Relaxed structures: WP2

In WP2, one W atom in 12 was replaced by Al, Rh or Ir. All runs used one cell of 36 atoms, in which the atoms and the lattice relaxed.

Al substituting for W in WP2 (C2/m), 1 in 12, relaxed in r2SCAN:
36
Lattice="0.6043 4.8263 6.476 0.6043 -4.8263 6.476 8.5338 0 0.0184" pbc="T T T"
P 3.081 0 0.624
Al 0.705 0 1.392
P 1.369 -1.64 3.063
P 5.589 0 3.096
P 1.369 1.64 3.063
P 3.508 -1.631 3.415
P 7.729 0 3.375
P 3.508 1.631 3.415
W 8.533 -1.591 5.13
W 4.251 0 5.142
W 8.533 1.591 5.13
W 4.284 -3.224 5.154
W 4.284 3.224 5.154
P 1.819 -3.13 5.815
P 6.067 -1.61 5.834
P 1.806 0 5.815
P 6.067 1.61 5.834
P 1.819 3.13 5.815
P 7.914 -3.128 7.069
P 3.666 -1.584 7.147
P 7.908 0 7.118
P 3.666 1.584 7.147
P 7.914 3.128 7.069
W 5.463 -3.188 7.815
W 1.197 -1.547 7.804
W 5.462 0 7.831
W 1.197 1.547 7.804
W 5.463 3.188 7.815
P 6.236 -1.6 9.569
P 1.957 0 9.59
P 6.236 1.6 9.569
P 8.407 -1.585 9.916
P 4.128 0 9.9
P 8.407 1.585 9.916
W 9.143 0 11.745
P 6.679 0 12.374

Al substituting for W in WP2 (C2/m), 1 in 12, relaxed in PBEsol:
36
Lattice="0.6039 4.7558 6.4595 0.6039 -4.7558 6.4595 8.512 0 0.0199" pbc="T T T"
P 3.061 0 0.641
Al 0.684 0 1.357
P 1.362 -1.616 3.066
P 5.574 0 3.096
P 1.362 1.616 3.066
P 3.506 -1.606 3.403
P 7.722 0 3.361
P 3.506 1.606 3.403
W 4.275 -3.177 5.147
W 8.515 -1.572 5.122
W 4.24 0 5.134
W 8.515 1.572 5.122
W 4.275 3.177 5.147
P 1.832 -3.086 5.785
P 6.068 -1.584 5.811
P 1.818 0 5.788
P 6.068 1.584 5.811
P 1.832 3.086 5.785
P 7.879 -3.083 7.07
P 3.643 -1.566 7.138
P 7.873 0 7.117
P 3.643 1.566 7.138
P 7.879 3.083 7.07
W 5.452 -3.143 7.796
W 1.192 -1.531 7.781
W 5.45 0 7.808
W 1.192 1.531 7.781
W 5.452 3.143 7.796
P 6.216 -1.577 9.551
P 1.948 0 9.573
P 6.216 1.577 9.551
P 8.39 -1.561 9.886
P 4.122 0 9.869
P 8.39 1.561 9.886
W 9.123 0 11.714
P 6.678 0 12.327

Al substituting for W in WP2 (C2/m), 1 in 12, relaxed in HSE06:
36
Lattice="0.5923 4.7759 6.4562 0.5923 -4.7759 6.4562 8.5036 0 0.0053" pbc="T T T"
P 3.069 0 0.625
Al 0.705 0 1.391
P 1.361 -1.619 3.067
P 5.563 0 3.09
P 1.361 1.619 3.067
P 7.694 0 3.343
P 3.49 -1.614 3.391
P 3.49 1.614 3.391
W 4.259 -3.191 5.128
W 8.491 -1.576 5.099
W 4.224 0 5.122
W 8.491 1.576 5.099
W 4.259 3.191 5.128
P 1.81 -3.09 5.785
P 6.039 -1.592 5.792
P 1.791 0 5.791
P 6.039 1.592 5.792
P 1.81 3.09 5.785
P 7.865 -3.093 7.037
P 7.865 3.093 7.037
P 3.64 -1.565 7.137
P 7.868 0 7.093
P 3.64 1.565 7.137
W 5.437 -3.154 7.79
W 1.182 -1.542 7.779
W 5.432 0 7.806
W 1.182 1.542 7.779
W 5.437 3.154 7.79
P 6.205 -1.581 9.541
P 6.205 1.581 9.541
P 1.935 0 9.565
P 8.363 -1.569 9.866
P 4.095 0 9.854
P 8.363 1.569 9.866
W 9.092 0 11.702
P 6.636 0 12.315

Al substituting for W in WP2 (C2/m), 1 in 12, relaxed in HISS:
36
Lattice="0.5874 4.765 6.432 0.5874 -4.765 6.432 8.4677 0 0.0021" pbc="T T T"
P 3.062 0 0.618
Al 0.711 0 1.402
P 1.358 -1.617 3.057
P 5.539 0 3.078
P 1.358 1.617 3.057
P 7.654 0 3.328
P 3.471 -1.61 3.374
P 3.471 1.61 3.374
W 4.239 -3.183 5.106
W 8.45 -1.571 5.077
W 4.204 0 5.101
W 8.45 1.571 5.077
W 4.239 3.183 5.106
P 1.795 -3.081 5.767
P 6.006 -1.587 5.771
P 1.775 0 5.772
P 6.006 1.587 5.771
P 1.795 3.081 5.767
P 7.831 -3.085 7
P 7.831 3.085 7
P 3.628 -1.559 7.107
P 7.839 0 7.057
P 3.628 1.559 7.107
W 1.176 -1.541 7.749
W 1.176 1.541 7.749
W 5.411 -3.147 7.759
W 5.408 0 7.776
W 5.411 3.147 7.759
P 6.179 -1.577 9.506
P 1.925 0 9.529
P 6.179 1.577 9.506
P 8.322 -1.565 9.824
P 4.071 0 9.813
P 8.322 1.565 9.824
W 9.05 0 11.658
P 6.597 0 12.267

Rh substituting for W in WP2 (C2/m), 1 in 12, relaxed in r2SCAN:
36
Lattice="0.5898 4.8227 6.4982 0.5898 -4.8227 6.4982 8.473 0 0.0045" pbc="T T T"
P 3.012 0 0.629
Rh 0.667 0 1.576
P 1.32 -1.647 3.051
P 5.573 0 3.065
P 1.32 1.647 3.051
P 3.481 -1.606 3.408
P 7.718 0 3.423
P 3.481 1.606 3.408
W 8.475 -1.59 5.135
W 4.245 0 5.136
W 8.475 1.59 5.135
W 4.23 -3.209 5.154
W 4.23 3.209 5.154
P 1.799 -3.146 5.824
P 1.799 0 5.815
P 1.799 3.146 5.824
P 6.032 -1.618 5.85
P 6.032 1.618 5.85
P 7.86 -3.148 7.08
P 7.832 0 7.13
P 7.86 3.148 7.08
P 3.62 -1.588 7.151
P 3.62 1.588 7.151
W 5.412 -3.2 7.827
W 1.171 -1.538 7.828
W 5.408 0 7.842
W 1.171 1.538 7.828
W 5.412 3.2 7.827
P 6.165 -1.599 9.589
P 1.932 0 9.624
P 6.165 1.599 9.589
P 8.328 -1.579 9.933
P 4.091 0 9.921
P 8.328 1.579 9.933
W 9.079 0 11.779
P 6.601 0 12.416

Rh substituting for W in WP2 (C2/m), 1 in 12, relaxed in PBEsol:
36
Lattice="0.5874 4.7514 6.4812 0.5874 -4.7514 6.4812 8.4425 0 0.0041" pbc="T T T"
P 2.98 0 0.632
Rh 0.627 0 1.524
P 1.311 -1.621 3.051
P 5.547 0 3.063
P 1.311 1.621 3.051
P 3.473 -1.578 3.394
P 7.696 0 3.413
P 3.473 1.578 3.394
W 4.217 -3.162 5.144
W 8.449 -1.571 5.125
W 4.235 0 5.128
W 8.449 1.571 5.125
W 4.217 3.162 5.144
P 1.81 -3.105 5.795
P 6.03 -1.594 5.828
P 1.811 0 5.795
P 6.03 1.594 5.828
P 1.81 3.105 5.795
P 7.821 -3.111 7.087
P 3.59 -1.569 7.14
P 7.789 0 7.125
P 3.59 1.569 7.14
P 7.821 3.111 7.087
W 5.392 -3.156 7.807
W 1.165 -1.523 7.806
W 5.388 0 7.819
W 1.165 1.523 7.806
W 5.392 3.156 7.807
P 6.138 -1.576 9.569
P 1.919 0 9.603
P 6.138 1.576 9.569
P 8.303 -1.552 9.903
P 4.079 0 9.887
P 8.303 1.552 9.903
W 9.049 0 11.743
P 6.593 0 12.367

Rh substituting for W in WP2 (C2/m), 1 in 12, relaxed in HSE06:
36
Lattice="0.5796 4.7714 6.4759 0.5796 -4.7714 6.4759 8.4444 0 -0.0061" pbc="T T T"
P 2.996 0 0.642
Rh 0.691 0 1.582
P 1.318 -1.631 3.05
P 1.318 1.631 3.05
P 5.559 0 3.056
P 3.465 -1.59 3.386
P 7.696 0 3.388
P 3.465 1.59 3.386
W 4.206 -3.18 5.13
W 8.437 -1.581 5.102
W 4.222 0 5.111
W 8.437 1.581 5.102
W 4.206 3.18 5.13
P 1.792 -3.11 5.804
P 6.007 -1.603 5.811
P 1.787 0 5.783
P 6.007 1.603 5.811
P 1.792 3.11 5.804
P 7.812 -3.114 7.048
P 7.812 3.114 7.048
P 3.594 -1.571 7.13
P 7.793 0 7.107
P 3.594 1.571 7.13
W 5.387 -3.167 7.8
W 1.156 -1.533 7.797
W 5.381 0 7.814
W 1.156 1.533 7.797
W 5.387 3.167 7.8
P 6.133 -1.58 9.56
P 1.909 0 9.592
P 6.133 1.58 9.56
P 8.285 -1.561 9.88
P 4.056 0 9.872
P 8.285 1.561 9.88
W 9.025 0 11.727
P 6.561 0 12.35

Rh substituting for W in WP2 (C2/m), 1 in 12, relaxed in HISS:
36
Lattice="0.5779 4.7607 6.4507 0.5779 -4.7607 6.4507 8.4138 0 -0.0056" pbc="T T T"
P 2.994 0 0.642
Rh 0.713 0 1.593
P 1.32 -1.627 3.041
P 5.546 0 3.045
P 1.32 1.627 3.041
P 3.451 -1.588 3.372
P 7.668 0 3.371
P 3.451 1.588 3.372
W 4.19 -3.173 5.111
W 8.404 -1.577 5.082
W 4.205 0 5.091
W 8.404 1.577 5.082
W 4.19 3.173 5.111
P 1.78 -3.101 5.788
P 5.979 -1.599 5.792
P 1.774 0 5.762
P 5.979 1.599 5.792
P 1.78 3.101 5.788
P 7.781 -3.102 7.009
P 7.781 3.102 7.009
P 3.587 -1.566 7.098
P 7.771 0 7.075
P 3.587 1.566 7.098
W 5.369 -3.158 7.77
W 1.152 -1.534 7.765
W 5.363 0 7.785
W 1.152 1.534 7.765
W 5.369 3.158 7.77
P 6.115 -1.576 9.526
P 6.115 1.576 9.526
P 1.904 0 9.554
P 8.252 -1.559 9.84
P 4.036 0 9.832
P 8.252 1.559 9.84
W 8.989 0 11.683
P 6.531 0 12.302

Ir substituting for W in WP2 (C2/m), 1 in 12, relaxed in r2SCAN:
36
Lattice="0.5864 4.8307 6.4939 0.5864 -4.8307 6.4939 8.4666 0 0.0006" pbc="T T T"
P 2.999 0 0.623
Ir 0.646 0 1.563
P 1.321 -1.654 3.046
P 1.321 1.654 3.046
P 5.557 0 3.062
P 3.48 -1.609 3.407
P 7.694 0 3.42
P 3.48 1.609 3.407
W 4.226 -3.215 5.149
W 8.468 -1.588 5.127
W 4.24 0 5.134
W 8.468 1.588 5.127
W 4.226 3.215 5.149
P 1.799 -3.141 5.802
P 6.025 -1.618 5.842
P 1.798 0 5.815
P 6.025 1.618 5.842
P 1.799 3.141 5.802
P 7.859 -3.155 7.083
P 7.823 0 7.114
P 7.859 3.155 7.083
P 3.613 -1.59 7.152
P 3.613 1.59 7.152
W 5.401 -3.207 7.82
W 1.169 -1.532 7.825
W 5.399 0 7.834
W 1.169 1.532 7.825
W 5.401 3.207 7.82
P 6.157 -1.6 9.579
P 1.925 0 9.621
P 6.157 1.6 9.579
P 8.317 -1.578 9.924
P 4.086 0 9.914
P 8.317 1.578 9.924
W 9.076 0 11.77
P 6.595 0 12.409

Ir substituting for W in WP2 (C2/m), 1 in 12, relaxed in PBEsol:
36
Lattice="0.5843 4.7578 6.4816 0.5843 -4.7578 6.4816 8.4372 0 0.0005" pbc="T T T"
P 2.972 0 0.627
Ir 0.609 0 1.52
P 1.314 -1.629 3.054
P 5.533 0 3.062
P 1.314 1.629 3.054
P 3.474 -1.581 3.395
P 7.673 0 3.416
P 3.474 1.581 3.395
W 4.214 -3.168 5.143
W 8.444 -1.57 5.122
W 4.229 0 5.13
W 8.444 1.57 5.122
W 4.214 3.168 5.143
P 1.81 -3.101 5.774
P 6.022 -1.593 5.825
P 1.808 0 5.801
P 6.022 1.593 5.825
P 1.81 3.101 5.774
P 7.817 -3.115 7.091
P 3.584 -1.571 7.143
P 7.783 0 7.119
P 3.584 1.571 7.143
P 7.817 3.115 7.091
W 5.383 -3.161 7.806
W 1.162 -1.522 7.809
W 5.38 0 7.817
W 1.162 1.522 7.809
W 5.383 3.161 7.806
P 6.13 -1.576 9.565
P 1.912 0 9.604
P 6.13 1.576 9.565
P 8.292 -1.552 9.9
P 4.075 0 9.886
P 8.292 1.552 9.9
W 9.047 0 11.741
P 6.588 0 12.368

Ir substituting for W in WP2 (C2/m), 1 in 12, relaxed in r2SCAN+SOC:
36
Lattice="0.5875 4.8312 6.4917 0.5875 -4.8312 6.4917 8.4695 0 0.0018" pbc="T T T"
P 3.001 0 0.625
Ir 0.643 0 1.558
P 1.323 -1.654 3.045
P 1.323 1.654 3.045
P 5.559 0 3.062
P 3.482 -1.609 3.406
P 7.696 0 3.42
P 3.482 1.609 3.406
W 4.228 -3.216 5.149
W 8.472 -1.589 5.127
W 4.242 0 5.135
W 8.472 1.589 5.127
W 4.228 3.216 5.149
P 1.799 -3.142 5.798
P 6.027 -1.618 5.84
P 1.798 0 5.813
P 6.027 1.618 5.84
P 1.799 3.142 5.798
P 7.863 -3.155 7.084
P 7.827 0 7.114
P 7.863 3.155 7.084
P 3.616 -1.591 7.15
P 3.616 1.591 7.15
W 5.404 -3.208 7.818
W 1.171 -1.532 7.822
W 5.402 0 7.831
W 1.171 1.532 7.822
W 5.404 3.208 7.818
P 6.16 -1.6 9.577
P 1.928 0 9.617
P 6.16 1.6 9.577
P 8.321 -1.578 9.922
P 4.089 0 9.911
P 8.321 1.578 9.922
W 9.081 0 11.767
P 6.599 0 12.403

Ir substituting for W in WP2 (C2/m), 1 in 12, relaxed in HSE06:
36
Lattice="0.5762 4.7788 6.4755 0.5762 -4.7788 6.4755 8.4388 0 -0.0101" pbc="T T T"
P 2.986 0 0.633
Ir 0.669 0 1.565
P 1.32 -1.64 3.049
P 1.32 1.64 3.049
P 5.542 0 3.055
P 3.464 -1.593 3.386
P 7.672 0 3.387
P 3.464 1.593 3.386
W 4.202 -3.186 5.128
W 8.43 -1.578 5.097
W 4.216 0 5.112
W 8.43 1.578 5.097
W 4.202 3.186 5.128
P 1.79 -3.107 5.788
P 5.999 -1.602 5.803
P 1.784 0 5.787
P 5.999 1.602 5.803
P 1.79 3.107 5.788
P 7.811 -3.119 7.054
P 3.588 -1.572 7.136
P 7.787 0 7.095
P 3.588 1.572 7.136
P 7.811 3.119 7.054
W 5.377 -3.173 7.798
W 1.155 -1.527 7.8
W 5.373 0 7.81
W 1.155 1.527 7.8
W 5.377 3.173 7.798
P 6.126 -1.58 9.555
P 1.903 0 9.596
P 6.126 1.58 9.555
P 8.276 -1.559 9.876
P 4.052 0 9.87
P 8.276 1.559 9.876
W 9.023 0 11.727
P 6.557 0 12.353

Ir substituting for W in WP2 (C2/m), 1 in 12, relaxed in HISS:
36
Lattice="0.5749 4.7683 6.4486 0.5749 -4.7683 6.4486 8.4075 0 -0.009" pbc="T T T"
P 2.983 0 0.634
Ir 0.696 0 1.575
P 1.322 -1.637 3.039
P 5.528 0 3.045
P 1.322 1.637 3.039
P 3.45 -1.592 3.372
P 7.645 0 3.366
P 3.45 1.592 3.372
W 4.186 -3.179 5.108
W 8.396 -1.574 5.075
W 4.199 0 5.091
W 8.396 1.574 5.075
W 4.186 3.179 5.108
P 1.778 -3.098 5.775
P 5.971 -1.599 5.783
P 1.77 0 5.764
P 5.971 1.599 5.783
P 1.778 3.098 5.775
P 7.781 -3.107 7.012
P 7.781 3.107 7.012
P 3.581 -1.567 7.103
P 7.765 0 7.06
P 3.581 1.567 7.103
W 5.359 -3.164 7.767
W 1.151 -1.527 7.766
W 5.354 0 7.78
W 1.151 1.527 7.766
W 5.359 3.164 7.767
P 6.108 -1.576 9.519
P 6.108 1.576 9.519
P 1.898 0 9.556
P 8.243 -1.556 9.833
P 4.032 0 9.828
P 8.243 1.556 9.833
W 8.986 0 11.68
P 6.525 0 12.301
